Ca3SnBr8 (P3m1)

Ca3SnBr8 was built from Pb3SnI8 (P3m1; itself made from PbI2 by substitution) by replacing Pb by Ca, then replacing I by Br.

Structure relaxed by rev-vdW-DF2 in the program VASP. Also run on that structure: the hybrid HSE06@PBE (GPAW).

Computing times, on virtual CPUs of a shared server
Method | k-points | One run
rev-vdW-DF2 (VASP) | 8×8×1 | not given
HSE06@PBE (GPAW) | 5×5×1 | 2.8 min on 4 CPUs
One run is the wall time to compute the 12-atom cell from scratch, at fixed geometry with those k-points, plus any analysis of its bands, orbitals and charges, which differs between methods.

The formation energy's elemental references include the Br2 molecule. In rev-vdW-DF2, the valence edge lies off the points of symmetry and was only roughly located, which at times puts the hole mass 10% or more off.

Trigonal, P3m1 (No. 156), with a = 4.246 Å, c = 25.118 Å
Sn 1b (1/3, 2/3, 0.7500)
Br 1b (1/3, 2/3, 0.1879), 1a (0, 0, 0.8190), 1a (0, 0, 0.0641), 1c (2/3, 1/3, 0.9401), 1c (2/3, 1/3, 0.6811), 1a (0, 0, 0.3120), 1b (1/3, 2/3, 0.4358), 1a (0, 0, 0.5599)
Ca 1b (1/3, 2/3, 0.0022), 1c (2/3, 1/3, 0.2499), 1c (2/3, 1/3, 0.4980)

Ca has 6 Br at 2.90 to 2.91 Å; Sn has 6 Br at 3.00 Å.

Property | rev-vdW-DF2 | HSE06@PBE
Band gap (eV) | 2.29 | 3.08
Formation energy (eV/atom) | −1.999 | n/a
Volume per atom (Å³) | 32.69 | n/a
Harmonic-mean electron mass (m_e) | 0.498 | n/a
Harmonic-mean hole mass (m_e) | 2.72 | n/a

In rev-vdW-DF2 the gap is indirect; the valence edge is mainly Br p and Sn s; the conduction edge is mainly Sn p. Local-orbital LDA in the program SIESTA disagrees on the volume per atom, giving 30.14 Å³.